Relaxed structures: Ba2MgGe2O7

In Ba2MgGe2O7, one Ge atom in 4 was replaced by B, In or Sn. All runs used one cell of 24 atoms, in which the atoms and the lattice relaxed.

Ba2MgGe2O7 (P-421m), relaxed in r2SCAN+rVV10:
{"group": "P-42_1m", "cell": {"a": 8.357, "c": 5.533}, "sites": [["Ba", "4e", 0.1647, 0.6647, 0.4915], ["Ge", "4e", 0.1415, 0.3585, 0.9579], ["Mg", "2a", 0, 0, 0], ["O", "2c", 0, 0.5, 0.8398], ["O", "4e", 0.1391, 0.3609, 0.2699], ["O", "8f", 0.0789, 0.1825, 0.8126]]}

Ba2MgGe2O7 (P-421m), relaxed in PBE0:
{"group": "P-42_1m", "cell": {"a": 8.39, "c": 5.565}, "sites": [["Ba", "4e", 0.1657, 0.6657, 0.4905], ["Ge", "4e", 0.1408, 0.3592, 0.9575], ["Mg", "2a", 0, 0, 0], ["O", "2c", 0, 0.5, 0.8384], ["O", "4e", 0.1387, 0.3613, 0.2674], ["O", "8f", 0.0798, 0.1831, 0.8152]]}

B substituting for Ge in Ba2MgGe2O7 (P-421m), 1 in 4, spin-polarized, relaxed in r2SCAN:
24
Lattice="0.0038 -0.0038 5.4944 8.2825 -0.0055 0.0057 -0.0055 8.2825 -0.0057" pbc="T T T"
Mg 0.041 0.099 0.023
Mg 4.039 4.097 0.023
Ge 7.19 5.225 0.208
B 1.132 3.007 0.46
O 0.078 4.06 0.863
O 0.67 1.724 0.984
O 2.414 3.469 0.984
O 5.671 4.738 0.98
O 7.677 6.745 0.98
O 5.267 1.166 1.458
O 2.967 7.154 1.452
Ba 2.76 1.378 2.671
Ba 6.913 2.783 2.745
Ba 1.35 5.508 2.739
Ba 5.537 6.878 2.66
O 7.18 5.236 3.971
O 6.805 0.686 4.449
O 4.735 2.623 4.422
O 3.447 5.616 4.443
O 1.51 7.686 4.417
O 1.243 2.895 4.5
O 4.185 8.231 4.558
Ge 5.312 1.175 5.225
Ge 2.958 7.109 5.219

B substituting for Ge in Ba2MgGe2O7 (P-421m), 1 in 4, spin-polarized, relaxed in PBEsol:
24
Lattice="0.0043 -0.0043 5.4393 8.2705 -0.0025 0.0065 -0.0025 8.2705 -0.0065" pbc="T T T"
Mg 0.039 0.091 0.021
Mg 4.043 4.095 0.021
Ge 7.18 5.222 0.212
B 1.127 3.007 0.427
O 0.085 4.049 0.871
O 0.674 1.719 0.975
O 2.415 3.46 0.975
O 5.662 4.731 1
O 7.671 6.74 1
O 5.259 1.17 1.47
O 2.962 7.145 1.464
Ba 5.528 6.874 2.635
Ba 2.748 1.386 2.662
Ba 6.915 2.783 2.732
Ba 1.349 5.49 2.725
O 7.168 5.234 3.912
O 1.502 7.664 4.348
O 6.796 0.674 4.382
O 4.741 2.63 4.355
O 1.24 2.894 4.431
O 3.458 5.608 4.376
O 4.172 8.23 4.488
Ge 5.308 1.178 5.175
Ge 2.954 7.097 5.168

B substituting for Ge in Ba2MgGe2O7 (P-421m), 1 in 4, spin-polarized, relaxed in r2SCAN+rVV10:
24
Lattice="0.002 -0.002 5.4645 8.2531 -0.0059 0.0031 -0.0059 8.2531 -0.0031" pbc="T T T"
Mg 0.041 0.094 0.024
Mg 4.029 4.083 0.024
Ge 7.16 5.211 0.208
B 1.126 2.997 0.449
O 0.078 4.045 0.852
O 0.667 1.715 0.974
O 2.409 3.457 0.974
O 5.648 4.719 0.987
O 7.652 6.723 0.987
O 5.252 1.166 1.459
O 2.952 7.125 1.456
Ba 2.749 1.374 2.657
Ba 6.899 2.775 2.735
Ba 1.342 5.478 2.732
Ba 5.51 6.86 2.65
O 7.147 5.224 3.943
O 6.78 0.675 4.415
O 4.723 2.621 4.39
O 3.443 5.597 4.412
O 1.496 7.654 4.387
O 1.235 2.889 4.459
O 4.161 8.21 4.54
Ge 5.295 1.176 5.197
Ge 2.942 7.082 5.194

B substituting for Ge in Ba2MgGe2O7 (P-421m), 1 in 4, spin-polarized, relaxed in PBE0:
24
Lattice="0.0078 -0.0078 5.5177 8.2722 -0.0036 0.0119 -0.0036 8.2722 -0.0119" pbc="T T T"
Mg 0.048 0.119 0.028
Mg 4.015 4.086 0.028
Ge 7.187 5.216 0.201
B 1.133 3.001 0.514
O 0.077 4.057 0.878
O 0.668 1.725 1.029
O 2.409 3.467 1.029
O 5.664 4.738 0.964
O 7.665 6.739 0.964
O 5.259 1.155 1.445
O 2.976 7.148 1.433
Ba 2.762 1.372 2.671
Ba 6.878 2.777 2.735
Ba 1.354 5.528 2.723
Ba 5.545 6.858 2.652
O 7.188 5.215 3.989
O 4.715 2.607 4.448
O 1.523 7.692 4.436
O 6.815 0.714 4.473
O 3.416 5.592 4.461
O 1.256 2.878 4.562
O 4.21 8.193 4.558
Ge 5.309 1.165 5.237
Ge 2.966 7.097 5.226

In substituting for Ge in Ba2MgGe2O7 (P-421m), 1 in 4, spin-polarized, relaxed in r2SCAN:
24
Lattice="0.007 -0.007 5.6265 8.4515 0.0588 0.0105 0.0588 8.4515 -0.0105" pbc="T T T"
Mg 4.311 4.3 0.017
Mg 8.466 8.454 0.017
In 1.288 2.967 0.149
Ge 7.291 5.474 0.274
O 8.428 4.338 1.013
O 5.791 4.995 1.054
O 7.77 6.974 1.054
O 0.642 1.334 1.197
O 2.922 3.613 1.197
O 5.381 1.182 1.494
O 3.132 7.326 1.484
Ba 2.846 1.409 2.721
Ba 7.053 2.861 2.819
Ba 1.453 5.654 2.809
Ba 5.68 7.086 2.772
O 1.151 3.104 3.768
O 7.339 5.427 4.162
O 6.904 0.727 4.608
O 4.9 2.712 4.61
O 3.587 5.802 4.598
O 1.602 7.807 4.6
O 4.213 0.042 4.717
Ge 5.41 1.222 5.389
Ge 3.092 7.297 5.378

In substituting for Ge in Ba2MgGe2O7 (P-421m), 1 in 4, spin-polarized, relaxed in PBEsol:
24
Lattice="0.0118 -0.0118 5.5901 8.4239 0.0633 0.0176 0.0633 8.4239 -0.0176" pbc="T T T"
Mg 4.303 4.293 0.021
Mg 8.438 8.428 0.021
In 1.286 2.957 0.129
Ge 7.268 5.462 0.288
O 8.407 4.324 1.039
O 5.769 4.983 1.088
O 7.748 6.962 1.088
O 0.641 1.334 1.199
O 2.909 3.602 1.199
O 5.369 1.182 1.502
O 3.125 7.299 1.485
Ba 2.829 1.414 2.688
Ba 7.056 2.847 2.812
Ba 1.46 5.612 2.794
Ba 5.666 7.065 2.766
O 1.158 3.086 3.718
O 7.318 5.413 4.132
O 3.603 5.782 4.536
O 1.585 7.752 4.541
O 6.886 0.704 4.554
O 4.915 2.722 4.559
O 4.176 0.067 4.661
Ge 3.084 7.269 5.334
Ge 5.399 1.223 5.352

In substituting for Ge in Ba2MgGe2O7 (P-421m), 1 in 4, spin-polarized, relaxed in r2SCAN+rVV10:
24
Lattice="0.0088 -0.0088 5.5951 8.4162 0.0643 0.0133 0.0643 8.4162 -0.0133" pbc="T T T"
Mg 4.292 4.285 0.019
Mg 8.436 8.429 0.019
In 1.296 2.944 0.151
Ge 7.265 5.456 0.268
O 8.399 4.321 1.003
O 5.769 4.975 1.053
O 7.745 6.952 1.053
O 0.639 1.324 1.208
O 2.916 3.601 1.208
O 5.36 1.18 1.495
O 3.125 7.296 1.482
Ba 2.839 1.401 2.714
Ba 7.024 2.856 2.799
Ba 1.448 5.632 2.786
Ba 5.659 7.061 2.759
O 1.148 3.093 3.741
O 7.315 5.406 4.127
O 6.882 0.728 4.575
O 4.872 2.704 4.576
O 3.576 5.774 4.562
O 1.6 7.784 4.562
O 4.2 0.041 4.694
Ge 3.083 7.265 5.347
Ge 5.391 1.222 5.36

In substituting for Ge in Ba2MgGe2O7 (P-421m), 1 in 4, spin-polarized, relaxed in PBE0:
24
Lattice="0.0156 -0.0156 5.6224 8.4849 0.054 0.0233 0.054 8.4849 -0.0233" pbc="T T T"
Mg 4.277 4.287 0.032
Mg 8.522 8.531 0.032
Ge 7.325 5.483 0.245
In 1.283 2.986 0.33
O 5.8 5.027 0.982
O 7.782 7.008 0.982
O 8.428 4.381 1.065
O 0.636 1.338 1.269
O 2.932 3.633 1.269
O 5.38 1.147 1.475
O 3.177 7.374 1.452
Ba 2.929 1.341 2.69
Ba 1.487 5.762 2.746
Ba 5.744 7.064 2.726
Ba 6.992 2.836 2.769
O 1.055 3.214 3.882
O 7.447 5.361 4.135
O 6.969 0.773 4.614
O 4.87 2.668 4.609
O 3.55 5.786 4.59
O 1.655 7.884 4.585
O 4.363 8.445 4.656
Ge 3.132 7.311 5.345
Ge 5.443 1.191 5.368

Sn substituting for Ge in Ba2MgGe2O7 (P-421m), 1 in 4, relaxed in r2SCAN:
24
Lattice="-0.0041 0.0041 5.6281 8.4471 0.0096 -0.0061 0.0096 8.4471 0.0061" pbc="T T T"
Mg 4.275 4.252 0.003
Mg 8.433 8.41 0.003
Sn 1.229 2.999 0.167
Ge 7.232 5.453 0.26
O 8.396 4.289 0.96
O 0.644 1.406 1.123
O 2.822 3.585 1.123
O 5.756 4.942 1.06
O 7.743 6.929 1.06
O 5.396 1.16 1.493
O 3.078 7.28 1.499
Ba 2.862 1.367 2.733
Ba 7.015 2.836 2.841
Ba 1.402 5.66 2.847
Ba 5.624 7.061 2.774
O 1.151 3.077 3.875
O 7.263 5.422 4.158
O 6.898 0.698 4.593
O 4.891 2.681 4.606
O 3.54 5.777 4.599
O 1.557 7.784 4.612
O 4.231 8.454 4.733
Ge 5.411 1.195 5.392
Ge 3.043 7.264 5.398

Sn substituting for Ge in Ba2MgGe2O7 (P-421m), 1 in 4, relaxed in PBEsol:
24
Lattice="-0.0036 0.0036 5.5909 8.4227 0.0099 -0.0054 0.0099 8.4227 0.0054" pbc="T T T"
Mg 4.263 4.24 0.002
Mg 8.409 8.386 0.002
Sn 1.227 2.989 0.166
Ge 7.209 5.44 0.266
O 8.374 4.275 0.988
O 0.646 1.397 1.137
O 2.819 3.57 1.137
O 5.731 4.929 1.082
O 7.72 6.918 1.082
O 5.38 1.157 1.498
O 3.07 7.259 1.504
Ba 2.852 1.364 2.71
Ba 6.998 2.825 2.826
Ba 1.401 5.641 2.831
Ba 5.609 7.04 2.755
O 1.146 3.07 3.832
O 7.242 5.406 4.12
O 6.888 0.699 4.538
O 4.882 2.683 4.549
O 3.528 5.751 4.544
O 1.543 7.757 4.554
O 4.208 0.008 4.664
Ge 5.399 1.195 5.352
Ge 3.031 7.24 5.357

Sn substituting for Ge in Ba2MgGe2O7 (P-421m), 1 in 4, relaxed in r2SCAN+rVV10:
24
Lattice="-0.0036 0.0036 5.5997 8.412 0.0116 -0.0054 0.0116 8.412 0.0054" pbc="T T T"
Mg 4.257 4.235 0.002
Mg 8.4 8.379 0.002
Sn 1.231 2.98 0.166
Ge 7.201 5.434 0.257
O 8.364 4.271 0.953
O 0.638 1.397 1.131
O 2.815 3.574 1.131
O 5.73 4.92 1.061
O 7.715 6.905 1.061
O 5.376 1.157 1.493
O 3.066 7.248 1.498
Ba 2.854 1.358 2.725
Ba 6.989 2.831 2.824
Ba 1.392 5.635 2.829
Ba 5.6 7.036 2.761
O 1.148 3.064 3.848
O 7.234 5.402 4.128
O 6.875 0.698 4.561
O 4.864 2.673 4.573
O 3.525 5.748 4.566
O 1.551 7.76 4.579
O 4.22 8.416 4.71
Ge 5.393 1.194 5.365
Ge 3.03 7.231 5.37

Sn substituting for Ge in Ba2MgGe2O7 (P-421m), 1 in 4, relaxed in PBE0:
24
Lattice="-0.0046 0.0046 5.6326 8.4501 0.0067 -0.0069 0.0067 8.4501 0.0069" pbc="T T T"
Mg 4.277 4.252 0.003
Mg 8.434 8.408 0.003
Sn 1.221 3.008 0.169
Ge 7.233 5.452 0.266
O 8.397 4.288 0.965
O 0.654 1.409 1.108
O 2.819 3.575 1.108
O 5.757 4.947 1.059
O 7.738 6.929 1.059
O 5.396 1.159 1.488
O 3.076 7.283 1.494
Ba 2.856 1.372 2.725
Ba 7.015 2.828 2.848
Ba 5.628 7.057 2.775
Ba 1.407 5.664 2.855
O 1.15 3.078 3.888
O 7.262 5.423 4.172
O 6.897 0.698 4.603
O 4.906 2.683 4.614
O 3.537 5.781 4.61
O 1.552 7.773 4.621
O 4.217 0.011 4.725
Ge 5.41 1.192 5.393
Ge 3.043 7.269 5.4
